Cubic Ta3V5Mo4Os4 from first principles

This crystal was derived from Ta2MoFe (Fm-3m) by replacing Fe by Os, then replacing 62.5% of the Ta by V in an ordered pattern.

r2SCAN: meta-GGA DFT (VASP), gave the structure
PBEsol: plane-wave DFT (VASP), relaxed for itself
SevenNet-l3i5: machine-learned potential, relaxed for itself
OFR2: meta-GGA DFT (VASP), at the r2SCAN geometry

Computing times, on virtual CPUs of a shared AMD EPYC server
Method | k-points | One run
r2SCAN (VASP) | 5×5×5 | not given
r2SCAN (GPAW) | 5×5×5 | 22 min on 8 CPUs
PBEsol (VASP) | 5×5×5 | not given
OFR2 (VASP) | 5×5×5 | not given
revTPSS (VASP) | 5×5×5 | not given
SevenNet-l3i5 | n/a | under 1 s on 1 CPU
One run is the wall time to compute the 16-atom cell from scratch, at fixed geometry with those k-points, plus any analysis of its bands, orbitals and charges, which differs between methods.

OFR2 is an orbital-free form of r2SCAN, made for metals, which takes the density's Laplacian in place of the kinetic energy density. The density of states is a broadened average over interpolated bands, and can be 20% or more from the value at the Fermi level itself.

Property | Method and value
Formation energy (eV/atom) | r2SCAN gives −0.361, PBEsol gives −0.296, SevenNet-l3i5 gives −0.378
Volume per atom (Å³) | r2SCAN gives 14.84, PBEsol gives 14.57, SevenNet-l3i5 gives 15.00
Bulk modulus (GPa) | SevenNet-l3i5 gives 224
Density of states within 0.4 eV of E_F (states/eV per atom) | r2SCAN gives 0.44, PBEsol gives 0.52, OFR2 gives 0.49

It has no band gap in r2SCAN.

At 0 K, SevenNet-l3i5 finds no imaginary vibration at the zone centre. Its r2SCAN energy of mixing from Ta2MoOs and V2MoOs in the Fm-3m structure is +44 meV/atom.

Cubic, P-43m (No. 215), with a = 6.192 Å
Os 4e (0.252, 0.252, 0.748)
Mo 4e (0.255, 0.255, 0.255)
Ta 3d (0, 0, 1/2)
V 1b (1/2, 1/2, 1/2), 3c (0, 1/2, 1/2), 1a (0, 0, 0)